Relaxed structures: NbSe2

A uniaxial stress strained NbSe2 along [1-100]. Positive strain is tensile. The atoms and the rest of the lattice relaxed, so that the only stress is the imposed one.

NbSe2 (P63/mmc), relaxed in r2SCAN+D3(BJ) (our DFT code):
{"group": "P6_3/mmc", "cell": {"a": 3.459, "c": 12.904}, "sites": [["Nb", "2c", "1/3", "2/3", 0.25], ["Se", "4f", "1/3", "2/3", 0.6212]]}

NbSe2 (P63/mmc), relaxed in HSE06+D3(BJ) (our DFT code):
{"group": "P6_3/mmc", "cell": {"a": 3.391, "c": 12.384}, "sites": [["Nb", "2c", "1/3", "2/3", 0.25], ["Se", "4f", "1/3", "2/3", 0.616]]}

NbSe2 (P63/mmc), relaxed in optB88-vdW (CP2K):
{"group": "P6_3/mmc", "cell": {"a": 3.493, "c": 13.085}, "sites": [["Nb", "2c", "1/3", "2/3", 0.25], ["Se", "4f", "1/3", "2/3", 0.6212]]}

NbSe2 (P63/mmc), +1.5% uniaxial strain along [1-100], relaxed in r2SCAN+D3(BJ) (our DFT code):
{"group": "Cmcm", "cell": {"a": 3.443, "b": 6.081, "c": 12.872}, "sites": [["Nb", "4c", 0, 0.3331, 0.25], ["Se", "8f", 0, 0.3352, 0.6214]]}

NbSe2 (P63/mmc), +1.5% uniaxial strain along [1-100], relaxed in rVV10 (VASP):
{"group": "Cmcm", "cell": {"a": 3.493, "b": 6.17, "c": 12.946}, "sites": [["Nb", "4c", 0, 0.3329, 0.25], ["Se", "8f", 0, 0.3353, 0.6195]]}

NbSe2 (P63/mmc), +1.5% uniaxial strain along [1-100], relaxed in HSE06+D3(BJ) (our DFT code):
{"group": "Cmcm", "cell": {"a": 3.374, "b": 5.962, "c": 12.362}, "sites": [["Nb", "4c", 0, 0.3319, 0.25], ["Se", "8f", 0, 0.3362, 0.6162]]}

NbSe2 (P63/mmc), +1.5% uniaxial strain along [1-100], relaxed in optB88-vdW (CP2K):
{"group": "Cmcm", "cell": {"a": 3.476, "b": 6.141, "c": 13.047}, "sites": [["Nb", "4c", 0, 0.3317, 0.25], ["Se", "8f", 0, 0.3365, 0.6213]]}

NbSe2 (P63/mmc), +3% uniaxial strain along [1-100], relaxed in r2SCAN+D3(BJ) (our DFT code):
{"group": "Cmcm", "cell": {"a": 3.428, "b": 6.171, "c": 12.835}, "sites": [["Nb", "4c", 0, 0.333, 0.25], ["Se", "8f", 0, 0.3367, 0.6215]]}

NbSe2 (P63/mmc), +3% uniaxial strain along [1-100], relaxed in rVV10 (VASP):
{"group": "Cmcm", "cell": {"a": 3.478, "b": 6.261, "c": 12.91}, "sites": [["Nb", "4c", 0, 0.3326, 0.25], ["Se", "8f", 0, 0.337, 0.6197]]}

NbSe2 (P63/mmc), +3% uniaxial strain along [1-100], relaxed in HSE06+D3(BJ) (our DFT code):
{"group": "Cmcm", "cell": {"a": 3.361, "b": 6.05, "c": 12.341}, "sites": [["Nb", "4c", 0, 0.3316, 0.25], ["Se", "8f", 0, 0.3378, 0.6165]]}

NbSe2 (P63/mmc), +3% uniaxial strain along [1-100], relaxed in optB88-vdW (CP2K):
{"group": "Cmcm", "cell": {"a": 3.462, "b": 6.232, "c": 13.0}, "sites": [["Nb", "4c", 0, 0.332, 0.25], ["Se", "8f", 0, 0.3377, 0.6214]]}

NbSe2 (P63/mmc), +4.5% uniaxial strain along [1-100], relaxed in r2SCAN+D3(BJ) (our DFT code):
{"group": "Cmcm", "cell": {"a": 3.416, "b": 6.261, "c": 12.793}, "sites": [["Nb", "4c", 0, 0.3334, 0.25], ["Se", "8f", 0, 0.3376, 0.6216]]}

NbSe2 (P63/mmc), +4.5% uniaxial strain along [1-100], relaxed in rVV10 (VASP):
{"group": "Cmcm", "cell": {"a": 3.466, "b": 6.352, "c": 12.872}, "sites": [["Nb", "4c", 0, 0.3329, 0.25], ["Se", "8f", 0, 0.338, 0.6198]]}

NbSe2 (P63/mmc), +4.5% uniaxial strain along [1-100], relaxed in HSE06+D3(BJ) (our DFT code):
{"group": "Cmcm", "cell": {"a": 3.35, "b": 6.138, "c": 12.32}, "sites": [["Nb", "4c", 0, 0.3319, 0.25], ["Se", "8f", 0, 0.3388, 0.6168]]}

NbSe2 (P63/mmc), +4.5% uniaxial strain along [1-100], relaxed in optB88-vdW (CP2K):
{"group": "Cmcm", "cell": {"a": 3.45, "b": 6.323, "c": 12.953}, "sites": [["Nb", "4c", 0, 0.3336, 0.25], ["Se", "8f", 0, 0.3374, 0.6214]]}

NbSe2 (P63/mmc), +4.5% uniaxial strain along [1-100], other dimensions held, relaxed in r2SCAN+D3(BJ) (our DFT code):
{"group": "Cmcm", "cell": {"a": 3.459, "b": 6.261, "c": 12.902}, "sites": [["Nb", "4c", 0, 0.334, 0.25], ["Se", "8f", 0, 0.3361, 0.623]]}

NbSe2 (P63/mmc), +4.5% uniaxial strain along [1-100], other dimensions held, relaxed in rVV10 (VASP):
{"group": "Cmcm", "cell": {"a": 3.509, "b": 6.352, "c": 12.984}, "sites": [["Nb", "4c", 0, 0.3339, 0.25], ["Se", "8f", 0, 0.336, 0.6212]]}

NbSe2 (P63/mmc), +4.5% uniaxial strain along [1-100], other dimensions held, relaxed in HSE06+D3(BJ) (our DFT code):
{"group": "Cmcm", "cell": {"a": 3.391, "b": 6.138, "c": 12.384}, "sites": [["Nb", "4c", 0, 0.3318, 0.25], ["Se", "8f", 0, 0.338, 0.6178]]}

NbSe2 (P63/mmc), +4.5% uniaxial strain along [1-100], other dimensions held, relaxed in optB88-vdW (CP2K):
{"group": "Cmcm", "cell": {"a": 3.493, "b": 6.323, "c": 13.088}, "sites": [["Nb", "4c", 0, 0.3338, 0.25], ["Se", "8f", 0, 0.3363, 0.623]]}
